Relaxed structures: Fe2CoPt

Superlattices of Fe2CoPt and Fe2NiPt were built with (001) interfaces. Each has n planes of Co and then n of Ni, and n was varied. Indices refer to the conventional cell of the ordered crystal (Pmmm). On the tetragonal axes of the simpler crystal in which Co and Pt aren't told apart, (001) is of the type {100}. Each stands free: its atoms and lattice relaxed, so the two kinds of layer share one in-plane lattice. The two pure crystals are given unstrained, in the same structure.

Fe4CoNiPt2 (Pmmm), 2 + 2 superlattice, spin-polarized, relaxed in PBEsol (VASP):
{"group": "Pmmm", "cell": {"a": 2.617, "b": 3.584, "c": 20.739}, "sites": [["Co", "2t", 0.5, 0.5, 0.3746], ["Fe", "2q", 0, 0, 0.0666], ["Fe", "2q", 0, 0, 0.1833], ["Fe", "2q", 0, 0, 0.317], ["Fe", "2q", 0, 0, 0.4335], ["Ni", "2t", 0.5, 0.5, 0.1245], ["Pt", "1f", 0.5, 0.5, 0], ["Pt", "1h", 0.5, 0.5, 0.5], ["Pt", "2t", 0.5, 0.5, 0.2494]]}
